Relaxed structures: Mo2CrN

In Mo2CrN, every Cr atom was replaced by Al, Ti, V or W. Each began in the structure of Mo2CrN, and the atoms and the lattice relaxed within its symmetry.

Mo2AlN (P63/mmc), relaxed in PBEsol (Quantum ESPRESSO):
{"group": "P6_3/mmc", "cell": {"a": 2.832, "c": 14.439}, "sites": [["Al", "2d", "1/3", "2/3", 0.75], ["Mo", "4f", "1/3", "2/3", 0.0951], ["N", "2a", 0, 0, 0]]}

Mo2AlN (P63/mmc), held on the lattice of Mo2CrN, relaxed in PBEsol (Quantum ESPRESSO):
{"group": "P6_3/mmc", "cell": {"a": 2.848, "c": 13.845}, "sites": [["Al", "2d", "1/3", "2/3", 0.75], ["Mo", "4f", "1/3", "2/3", 0.095], ["N", "2a", 0, 0, 0]]}
